Relaxed structures: BaCu2Al3

One point defect at a time was put into BaCu2Al3: Cu-on-Al antisite; Cu vacancy; Al interstitial. The perfect cell has 36 atoms. Its lattice was held, and the atoms relaxed.

BaCu2Al3 (P6/mmm), relaxed in PBEsol:
{"group": "P6/mmm", "cell": {"a": 5.627, "c": 4.095}, "sites": [["Al", "3g", 0, 0.5, 0.5], ["Ba", "1a", 0, 0, 0], ["Cu", "2c", "1/3", "2/3", 0]]}

BaCu2Al3 (P6/mmm), relaxed in r2SCAN+rVV10:
{"group": "P6/mmm", "cell": {"a": 5.648, "c": 4.123}, "sites": [["Al", "3g", 0, 0.5, 0.5], ["Ba", "1a", 0, 0, 0], ["Cu", "2c", "1/3", "2/3", 0]]}

A neutral Cu-on-Al antisite in BaCu2Al3 (P6/mmm), 36-atom cell, relaxed in r2SCAN:
{"group": "C2/m", "cell": {"a": 17.011, "b": 9.821, "c": 10.024, "beta": 124.45}, "sites": [["Al", "2b", 0, 0.5, 0], ["Al", "4e", 0.25, 0.25, 0], ["Al", "4f", 0.25, 0.25, 0.5], ["Al", "4i", 0.1662, 0.5, 0.5006], ["Al", "4i", 0.1667, 0, 0.0003], ["Al", "8j", 0.082, 0.246, 0.5003], ["Al", "8j", 0.0834, 0.2498, 0.0006], ["Ba", "4i", 0.0832, 0, 0.2512], ["Ba", "4i", 0.0833, 0.5, 0.7504], ["Ba", "4i", 0.2493, 0, 0.7491], ["Cu", "2c", 0, 0, 0.5], ["Cu", "8j", 0.083, 0.3326, 0.2506], ["Cu", "8j", 0.0834, 0.1662, 0.7497], ["Cu", "8j", 0.2493, 0.3324, 0.7497]]}

A neutral Cu-on-Al antisite in BaCu2Al3 (P6/mmm), 36-atom cell, relaxed in PBEsol:
{"group": "C2/m", "cell": {"a": 16.881, "b": 9.746, "c": 9.937, "beta": 124.49}, "sites": [["Al", "2c", 0, 0, 0.5], ["Al", "4e", 0.25, 0.25, 0], ["Al", "4f", 0.25, 0.25, 0.5], ["Al", "4i", 0.1659, 0, 0.0004], ["Al", "4i", 0.1672, 0.5, 0.5014], ["Al", "8j", 0.0821, 0.2558, 0.0001], ["Al", "8j", 0.0834, 0.2502, 0.5003], ["Ba", "4i", 0.0831, 0, 0.2498], ["Ba", "4i", 0.0834, 0.5, 0.7507], ["Ba", "4i", 0.2499, 0.5, 0.2496], ["Cu", "2b", 0, 0.5, 0], ["Cu", "8j", 0.0828, 0.1676, 0.7506], ["Cu", "8j", 0.0835, 0.3361, 0.2499], ["Cu", "8j", 0.249, 0.1681, 0.2493]]}

A neutral Cu-on-Al antisite in BaCu2Al3 (P6/mmm), 36-atom cell, relaxed in r2SCAN+rVV10:
{"group": "C2/m", "cell": {"a": 16.945, "b": 9.783, "c": 9.996, "beta": 124.41}, "sites": [["Al", "2c", 0, 0, 0.5], ["Al", "4e", 0.25, 0.25, 0], ["Al", "4f", 0.25, 0.25, 0.5], ["Al", "4i", 0.1662, 0, 0.0005], ["Al", "4i", 0.1668, 0.5, 0.5005], ["Al", "8j", 0.082, 0.2543, 0.0003], ["Al", "8j", 0.0834, 0.2502, 0.5006], ["Ba", "4i", 0.0832, 0.5, 0.7513], ["Ba", "4i", 0.0833, 0, 0.2502], ["Ba", "4i", 0.2493, 0.5, 0.2491], ["Cu", "2b", 0, 0.5, 0], ["Cu", "8j", 0.083, 0.1674, 0.7506], ["Cu", "8j", 0.0834, 0.3343, 0.2496], ["Cu", "8j", 0.2493, 0.1676, 0.2496]]}

A neutral Cu vacancy in BaCu2Al3 (P6/mmm), 36-atom cell, relaxed in r2SCAN:
{"group": "R32", "cell": {"a": 9.821, "c": 24.799}, "sites": [["Al", "18f", 0.0003, 0.1696, 0.5846], ["Al", "18f", 0.0009, 0.1672, 0.9162], ["Al", "18f", 0.0013, 0.1679, 0.7503], ["Ba", "9d", 0, 0.6669, 0], ["Ba", "9e", 0, 0.6741, 0.5], ["Cu", "3a", 0, 0, 0], ["Cu", "6c", 0, 0, 0.1668], ["Cu", "6c", 0, 0, 0.3328], ["Cu", "9d", 0, 0.3313, 0], ["Cu", "9e", 0, 0.3368, 0.5]]}

A neutral Cu vacancy in BaCu2Al3 (P6/mmm), 36-atom cell, relaxed in PBEsol:
{"group": "R32", "cell": {"a": 9.746, "c": 24.571}, "sites": [["Al", "18f", 0.0003, 0.1685, 0.5839], ["Al", "18f", 0.0011, 0.1672, 0.9163], ["Al", "18f", 0.0014, 0.1679, 0.7501], ["Ba", "9d", 0, 0.6667, 0], ["Ba", "9e", 0, 0.6736, 0.5], ["Cu", "3a", 0, 0, 0], ["Cu", "6c", 0, 0, 0.1668], ["Cu", "6c", 0, 0, 0.333], ["Cu", "9d", 0, 0.3317, 0], ["Cu", "9e", 0, 0.3371, 0.5]]}

A neutral Cu vacancy in BaCu2Al3 (P6/mmm), 36-atom cell, relaxed in r2SCAN+rVV10:
{"group": "R32", "cell": {"a": 9.783, "c": 24.74}, "sites": [["Al", "18f", 0.0003, 0.1693, 0.5844], ["Al", "18f", 0.001, 0.1672, 0.9162], ["Al", "18f", 0.0013, 0.1679, 0.7502], ["Ba", "9d", 0, 0.6669, 0], ["Ba", "9e", 0, 0.674, 0.5], ["Cu", "3a", 0, 0, 0], ["Cu", "6c", 0, 0, 0.1668], ["Cu", "6c", 0, 0, 0.3328], ["Cu", "9d", 0, 0.3315, 0], ["Cu", "9e", 0, 0.3371, 0.5]]}
